Relaxed structures: BiI

The crystal structure of BiI was changed from C2/m to CsCl type, rocksalt or wurtzite. The composition was held, and the atoms and the lattice relaxed within each structure's symmetry.

BiI (C2/m), relaxed in PBE+D3(BJ) (GPAW):
{"group": "C2/m", "cell": {"a": 14.555, "b": 4.371, "c": 10.476, "beta": 108.93}, "sites": [["Bi", "4i", 0.1747, 0, 0.9851], ["Bi", "4i", 0.2023, 0, 0.2884], ["I", "4i", 0.0414, 0.5, 0.2219], ["I", "4i", 0.1361, 0, 0.6157]]}

BiI (C2/m), relaxed in LDA (VASP):
{"group": "C2/m", "cell": {"a": 14.299, "b": 4.334, "c": 10.329, "beta": 109.57}, "sites": [["Bi", "4i", 0.1734, 0, 0.9819], ["Bi", "4i", 0.2, 0, 0.288], ["I", "4i", 0.0376, 0.5, 0.2193], ["I", "4i", 0.1366, 0, 0.6145]]}

BiI (Pm-3m), unstable to distortion according to a learned potential, relaxed in PBE+D3(BJ) (GPAW):
{"group": "Pm-3m", "cell": {"a": 3.978}, "sites": [["Bi", "1a", 0, 0, 0], ["I", "1b", 0.5, 0.5, 0.5]]}

BiI (Pm-3m), unstable to distortion according to a learned potential, relaxed in LDA (VASP):
{"group": "Pm-3m", "cell": {"a": 3.933}, "sites": [["Bi", "1a", 0, 0, 0], ["I", "1b", 0.5, 0.5, 0.5]]}

BiI (Fm-3m), unstable to distortion according to a learned potential, relaxed in PBE+D3(BJ) (GPAW):
{"group": "Fm-3m", "cell": {"a": 6.639}, "sites": [["Bi", "4a", 0, 0, 0], ["I", "4b", 0, 0, 0.5]]}

BiI (Fm-3m), unstable to distortion according to a learned potential, relaxed in LDA (VASP):
{"group": "Fm-3m", "cell": {"a": 6.566}, "sites": [["Bi", "4a", 0, 0, 0], ["I", "4b", 0, 0, 0.5]]}

BiI (P63/mmc), unstable to distortion according to a learned potential, relaxed in PBE+D3(BJ) (GPAW):
{"group": "P6_3/mmc", "cell": {"a": 5.789, "c": 6.347}, "sites": [["Bi", "2d", "1/3", "2/3", 0.75], ["I", "2c", "1/3", "2/3", 0.25]]}

BiI (P63/mmc), unstable to distortion according to a learned potential, relaxed in LDA (VASP):
{"group": "P6_3/mmc", "cell": {"a": 5.705, "c": 6.251}, "sites": [["Bi", "2d", "1/3", "2/3", 0.75], ["I", "2c", "1/3", "2/3", 0.25]]}
